Relaxed structures: BrF3

In BrF3, every Br atom was replaced by Cl or I. Each began in the structure of BrF3, and the atoms and the lattice relaxed within its symmetry.

BrF3 (Cmc21), relaxed in rVV10 (our DFT code):
{"group": "Cmc2_1", "cell": {"a": 5.365, "b": 7.68, "c": 6.129}, "sites": [["Br", "4a", 0, 0.1662, 0.0076], ["F", "4a", 0, 0.0736, 0.3427], ["F", "4a", 0, 0.2685, 0.7399], ["F", "4a", 0, 0.3816, 0.1358]]}

BrF3 (Cmc21), relaxed in r2SCAN+D3(BJ) (our DFT code):
{"group": "Cmc2_1", "cell": {"a": 5.263, "b": 7.424, "c": 6.326}, "sites": [["Br", "4a", 0, 0.1582, 0.0057], ["F", "4a", 0, 0.0758, 0.348], ["F", "4a", 0, 0.2581, 0.7533], ["F", "4a", 0, 0.3804, 0.119]]}

BrF3 (Cmc21), relaxed in HSE06+D3(BJ) (our DFT code):
{"group": "Cmc2_1", "cell": {"a": 5.503, "b": 7.623, "c": 6.407}, "sites": [["Br", "4a", 0, 0.1596, 0.0016], ["F", "4a", 0, 0.0569, 0.3426], ["F", "4a", 0, 0.2632, 0.7612], ["F", "4a", 0, 0.3713, 0.1206]]}

BrF3 (Cmc21), relaxed in PBEsol+D3 (SIESTA):
{"group": "Cmc2_1", "cell": {"a": 5.215, "b": 7.515, "c": 6.07}, "sites": [["Br", "4a", 0, 0.1638, 0.0094], ["F", "4a", 0, 0.0799, 0.3457], ["F", "4a", 0, 0.2654, 0.7365], ["F", "4a", 0, 0.3855, 0.1345]]}

ClF3 (Cmc21), relaxed in rVV10 (our DFT code):
{"group": "Cmc2_1", "cell": {"a": 5.316, "b": 7.292, "c": 6.075}, "sites": [["Cl", "4a", 0, 0.1685, 0.9974], ["F", "4a", 0, 0.0628, 0.3537], ["F", "4a", 0, 0.2671, 0.7508], ["F", "4a", 0, 0.3811, 0.1241]]}

ClF3 (Cmc21), relaxed in r2SCAN+D3(BJ) (our DFT code) (doubtful: it relaxed to a cell whose proportions differ from the given one's by over 8%):
{"group": "Cmc2_1", "cell": {"a": 5.188, "b": 6.968, "c": 6.508}, "sites": [["Cl", "4a", 0, 0.1618, 0.9928], ["F", "4a", 0, 0.065, 0.3645], ["F", "4a", 0, 0.2594, 0.7688], ["F", "4a", 0, 0.3852, 0.0999]]}

ClF3 (Cmc21), relaxed in PBEsol+D3 (SIESTA):
{"group": "Cmc2_1", "cell": {"a": 5.271, "b": 7.329, "c": 5.761}, "sites": [["Cl", "4a", 0, 0.1696, 0.0011], ["F", "4a", 0, 0.0645, 0.3466], ["F", "4a", 0, 0.2705, 0.7393], ["F", "4a", 0, 0.377, 0.139]]}

IF3 (Cmc21), relaxed in rVV10 (our DFT code):
{"group": "Cmc2_1", "cell": {"a": 5.228, "b": 7.715, "c": 6.861}, "sites": [["F", "4a", 0, 0.1115, 0.3525], ["F", "4a", 0, 0.2254, 0.7532], ["F", "4a", 0, 0.3834, 0.0971], ["I", "4a", 0, 0.1383, 0.0232]]}

IF3 (Cmc21), relaxed in HSE06+D3(BJ) (our DFT code):
{"group": "Cmc2_1", "cell": {"a": 5.27, "b": 7.894, "c": 6.969}, "sites": [["F", "4a", 0, 0.0851, 0.3411], ["F", "4a", 0, 0.2374, 0.7672], ["F", "4a", 0, 0.3656, 0.1039], ["I", "4a", 0, 0.1374, 0.0137]]}
